Gd3Ni2Ga5Ge4 (Immm)

The starting structure is that of Tb3Pt2Ga9 (Immm), with Tb replaced by Gd, the Ga on one of its sites replaced by Ge, and Pt replaced by Ni.

Method
VASP relaxed the atoms and the lattice in PBE+U, with PBE PAW potentials (Ni_pv, Ga_d, Ge_d, Gd), a 520 eV cutoff, Gaussian smearing of 0.1 eV, U = 6 eV on Gd f and 7×7×7 k-points along the computed cell's own vectors. The spins are collinear and spin–orbit coupling is left out, so no moment has an orbital part. An atom's moment is the part within a sphere round it, so the atoms' moments needn't add up to the cell's.

Computing times, on virtual CPUs of a shared server
Method | k-points | Work | Runs | Total CPU time
PBE+U (VASP) | 7×7×7 | 1 cell of 14 atoms, relaxed | 8 | 110 h
A total includes any relaxation, mostly from another method's geometry, and further runs for band edges, spin states, other properties or references, whose cells and meshes can differ.

The PBE+U formation energy is against the pure elements, each relaxed by the same method, and has no fitted corrections. In a test on known compounds, such values lay typically 0.05 eV per atom from measured enthalpies, and over 0.18 in one case of ten. It doesn't show whether the crystal is stable against other compounds.

Structure
The crystal is orthorhombic (Immm). Its 14-atom cell in extended XYZ format, in Å:
14
Lattice="4.133 0 0 -2.0665 5.249 5.9927 2.0665 -5.249 5.9927" pbc="T T T"
Ni 4.133 -2.397 5.993
Ni 0 2.397 5.993
Ga 2.066 0 5.993
Ga 2.066 2.253 7.446
Ga 2.066 -2.253 4.539
Ga 2.066 -2.253 7.446
Ga 2.066 2.253 4.539
Ge 2.066 1.368 10.056
Ge 2.066 -1.368 1.93
Ge 2.066 -1.368 10.056
Ge 2.066 1.368 1.93
Gd 0 0 0
Gd 0 0 3.794
Gd 0 0 8.191

Spin moments in μB, in the same order of atoms:
PBE+U: −0.02 −0.02 −0.01 −0.01 −0.01 −0.01 −0.01 −0.02 −0.02 −0.02 −0.02 6.92 6.92 6.92

Results
Property | Method and value
Net spin moment of the 14-atom cell | PBE+U gives 21.45 μB
Formation energy | PBE+U gives −0.494 eV/atom
Volume | PBE+U gives 18.57 Å³ per atom

In PBE+U the state given has parallel spins, and no gap or one of under 0.1 eV. Its spins started with sizes of 1.5 μB on Ni and 7 μB on Gd. The crystal was first relaxed from a start with the spin of Gd opposed to those of the 3d metals, and one other pattern of signs was then tried at that geometry. That ended with much the same moments as the first. An order that wasn't tried may lie lower. The relaxation kept the symmetry of the atoms and their starting spins. Any distortions of under 0.02 Å were then averaged out.